Relaxed structures: Ag

Films of Ag with (11-20) faces were cut to different thicknesses. Each has the bulk's composition, and bare surfaces. The in-plane lattice was held at the bulk's, and all atoms relaxed.

The (11-20) surface of Ag (R-3m), 7.1 Å film, relaxed in r2SCAN (VASP):
15
Lattice="7.3878 0.0016 0 -1.1296 4.872 0 0 0 18.7001" pbc="T T F"
Ag 2.136 1.38 6.534
Ag -0.565 2.436 6.525
Ag 4.122 3.493 6.534
Ag 0 0 7.853
Ag 4.676 1.076 7.856
Ag 1.582 3.798 7.856
Ag 2.157 1.327 9.35
Ag -0.565 2.436 9.35
Ag 4.101 3.546 9.35
Ag 0 0 10.847
Ag 4.676 1.076 10.844
Ag 1.582 3.798 10.844
Ag 2.136 1.38 12.166
Ag -0.565 2.436 12.175
Ag 4.122 3.493 12.166
